Relaxed structures: NiPdZn10

In NiPdZn10, every Pd atom was replaced by Mg, Pt or Au. Each began in the structure of NiPdZn10, and the atoms and the lattice relaxed within its symmetry.

MgNiZn10 (Imm2), relaxed in PBEsol:
{"group": "Imm2", "cell": {"a": 8.203, "b": 8.513, "c": 4.742}, "sites": [["Mg", "2b", 0, 0.5, 0.0068], ["Ni", "2a", 0, 0, 0.9926], ["Zn", "4c", 0.1604, 0, 0.4889], ["Zn", "4c", 0.1754, 0.5, 0.5134], ["Zn", "4d", 0, 0.2445, 0.3358], ["Zn", "8e", 0.1677, 0.238, 0.8311]]}

NiPtZn10 (Imm2), relaxed in PBEsol:
{"group": "Imm2", "cell": {"a": 8.111, "b": 8.497, "c": 4.654}, "sites": [["Ni", "2a", 0, 0, 0.0014], ["Pt", "2b", 0, 0.5, 0.9981], ["Zn", "4c", 0.1627, 0, 0.4996], ["Zn", "4c", 0.1723, 0.5, 0.4994], ["Zn", "4d", 0, 0.2456, 0.3281], ["Zn", "8e", 0.1635, 0.2453, 0.8366]]}

NiAuZn10 (Imm2), relaxed in PBEsol:
{"group": "Imm2", "cell": {"a": 8.174, "b": 8.549, "c": 4.675}, "sites": [["Au", "2b", 0, 0.5, 0.0028], ["Ni", "2a", 0, 0, 0.9982], ["Zn", "4c", 0.1597, 0, 0.4965], ["Zn", "4c", 0.1761, 0.5, 0.5041], ["Zn", "4d", 0, 0.2434, 0.3304], ["Zn", "8e", 0.1646, 0.2421, 0.8342]]}

MgNiZn10 (Imm2), held on the lattice of NiPdZn10, relaxed in r2SCAN:
{"group": "Imm2", "cell": {"a": 8.143, "b": 8.517, "c": 4.667}, "sites": [["Mg", "2b", 0, 0.5, 0.0054], ["Ni", "2a", 0, 0, 0.992], ["Zn", "4c", 0.1605, 0, 0.4899], ["Zn", "4c", 0.1755, 0.5, 0.5112], ["Zn", "4d", 0, 0.245, 0.3364], ["Zn", "8e", 0.1677, 0.239, 0.8318]]}

MgNiZn10 (Imm2), held on the lattice of NiPdZn10, relaxed in PBEsol:
{"group": "Imm2", "cell": {"a": 8.107, "b": 8.48, "c": 4.649}, "sites": [["Mg", "2b", 0, 0.5, 0.0055], ["Ni", "2a", 0, 0, 0.9925], ["Zn", "4c", 0.1605, 0, 0.49], ["Zn", "4c", 0.1752, 0.5, 0.5114], ["Zn", "4d", 0, 0.2451, 0.3359], ["Zn", "8e", 0.1675, 0.239, 0.8318]]}
